Relaxed structures: RhPd

The outermost plane of Pd on both faces of a (110) film of RhPd was replaced by Fe, Ag or Pt. The film has 8 atoms in its cell. They relaxed, at the in-plane lattice that an earlier step gave it.

A (110) film of RhPd, about 8 Å thick ({100} on the underlying cubic axes), relaxed in PBEsol (GPAW):
8
Lattice="3.8009 0 0 0 3.8388 0 0 0 18.7582" pbc="T T F"
Pd 0 1.919 6.466
Rh 1.9 0 6.603
Pd 0 0 8.421
Rh 1.9 1.919 8.409
Rh 1.9 0 10.35
Pd 0 1.919 10.337
Rh 1.9 1.919 12.155
Pd 0 0 12.292

A (110) film of RhPd, about 8 Å thick ({100} on the underlying cubic axes), with Fe for the outermost Pd, spin-polarized, relaxed in PBEsol (GPAW):
8
Lattice="3.8009 0 0 0 3.8388 0 0 0 18.79" pbc="T T F"
Rh 1.9 0 6.576
Fe 0 1.919 6.687
Pd 0 0 8.411
Rh 1.9 1.919 8.386
Rh 1.9 0 10.404
Pd 0 1.919 10.379
Fe 0 0 12.103
Rh 1.9 1.919 12.214

A (110) film of RhPd, about 8 Å thick ({100} on the underlying cubic axes), with Ag for the outermost Pd, relaxed in PBEsol (GPAW):
8
Lattice="3.8009 0 0 0 3.8388 0 0 0 18.79" pbc="T T F"
Ag 0 1.919 6.315
Rh 1.9 0 6.634
Pd 0 0 8.424
Rh 1.9 1.919 8.434
Rh 1.9 0 10.356
Pd 0 1.919 10.366
Rh 1.9 1.919 12.156
Ag 0 0 12.475

A (110) film of RhPd, about 8 Å thick ({100} on the underlying cubic axes), with Pt for the outermost Pd, relaxed in PBEsol (GPAW):
8
Lattice="3.8009 0 0 0 3.8388 0 0 0 18.79" pbc="T T F"
Pt 0 1.919 6.534
Rh 1.9 0 6.556
Pd 0 0 8.445
Rh 1.9 1.919 8.402
Pd 0 1.919 10.345
Rh 1.9 0 10.388
Rh 1.9 1.919 12.234
Pt 0 0 12.256
